Relaxed structures: YCuAs2

One point defect at a time was put into YCuAs2: Y vacancy; As interstitial. The perfect cell has 32 atoms. Its lattice was held, and the atoms relaxed.

A neutral Y vacancy in YCuAs2 (P4/nmm), 32-atom cell, relaxed in r2SCAN (VASP):
31
Lattice="0 7.7738 0 -7.7738 0 0 3.8869 3.8869 9.9205" pbc="T T T"
As -7.705 0.107 0
As -5.939 1.873 0
As -2.027 1.854 0.026
As -7.685 3.969 0.026
Y -1.933 3.875 2.346
Y -5.812 3.867 2.368
Y -5.811 7.753 2.355
Y -1.925 7.755 2.368
As -3.875 1.932 3.42
As 0.011 1.932 3.44
As -3.874 5.816 3.372
As 0.01 5.818 3.42
Cu -5.801 5.83 4.949
Cu -3.888 7.744 4.949
Cu -3.884 3.9 4.957
Cu -0.003 3.875 4.998
Cu -1.958 5.827 4.957
Cu -0.002 7.769 4.998
Cu -1.933 9.719 4.998
Cu 1.947 9.718 4.998
As -1.943 3.885 6.485
As 1.932 3.89 6.478
As -1.948 7.784 6.478
As 1.934 7.782 6.477
Y -3.905 5.847 7.529
Y -0.017 5.841 7.558
Y -3.898 9.733 7.558
As 0.12 3.952 9.895
As 0.062 7.91 9.854
As -2.01 9.596 9.895
As 1.806 9.654 9.854

A neutral Y vacancy in YCuAs2 (P4/nmm), 32-atom cell, relaxed in PBEsol (VASP):
31
Lattice="0 7.7332 0 -7.7332 0 0 3.8666 3.8666 9.6975" pbc="T T T"
As -7.676 0.064 0.001
As -5.866 1.875 0.001
As -2.007 1.878 0.018
As -7.679 3.939 0.018
Y -5.784 3.851 2.321
Y -1.923 3.855 2.316
Y -5.784 7.716 2.319
Y -1.919 7.716 2.321
As -3.855 1.922 3.316
As 0.01 1.922 3.326
As -3.856 5.788 3.286
As 0.01 5.787 3.316
Cu -3.866 3.876 4.855
Cu -0.003 3.852 4.875
Cu -5.776 5.8 4.851
Cu -1.944 5.798 4.855
Cu -3.868 7.708 4.851
Cu -0.003 7.73 4.871
Cu -1.92 9.669 4.875
Cu 1.935 9.668 4.871
As -1.919 3.852 6.379
As 1.908 3.854 6.374
As -1.922 7.757 6.374
As 1.908 7.757 6.372
Y -3.881 5.813 7.343
Y -0.013 5.807 7.363
Y -3.875 9.678 7.363
As 0.053 7.831 9.633
As 1.835 9.612 9.633
As 0.073 3.913 9.659
As -1.981 9.592 9.659

A neutral As interstitial in YCuAs2 (P4/nmm), 32-atom cell, relaxed in r2SCAN (VASP):
{"group": "I4mm", "cell": {"a": 7.774, "c": 19.841}, "sites": [["As", "2a", 0, 0, 0.3633], ["As", "2a", 0, 0, 0.4787], ["As", "2a", 0, 0, 0.9159], ["As", "4b", 0, 0.5, 0.411], ["As", "8c", 0.2447, 0.2447, 0.0788], ["As", "8d", 0, 0.2499, 0.7442], ["As", "8d", 0, 0.2584, 0.2431], ["Cu", "8d", 0, 0.2403, 0.9965], ["Cu", "8d", 0, 0.3007, 0.5042], ["Y", "2a", 0, 0, 0.1316], ["Y", "2a", 0, 0, 0.6272], ["Y", "4b", 0, 0.5, 0.13], ["Y", "8c", 0.2458, 0.2458, 0.8601]]}

A neutral As interstitial in YCuAs2 (P4/nmm), 32-atom cell, relaxed in PBEsol (VASP):
{"group": "I4mm", "cell": {"a": 7.733, "c": 19.395}, "sites": [["As", "2a", 0, 0, 0.3567], ["As", "2a", 0, 0, 0.476], ["As", "2a", 0, 0, 0.9151], ["As", "4b", 0, 0.5, 0.4093], ["As", "8c", 0.2454, 0.2454, 0.0804], ["As", "8d", 0, 0.2485, 0.7447], ["As", "8d", 0, 0.258, 0.2435], ["Cu", "8d", 0, 0.2411, 0.9968], ["Cu", "8d", 0, 0.2983, 0.5034], ["Y", "2a", 0, 0, 0.1304], ["Y", "2a", 0, 0, 0.6265], ["Y", "4b", 0, 0.5, 0.1292], ["Y", "8c", 0.2463, 0.2463, 0.8624]]}
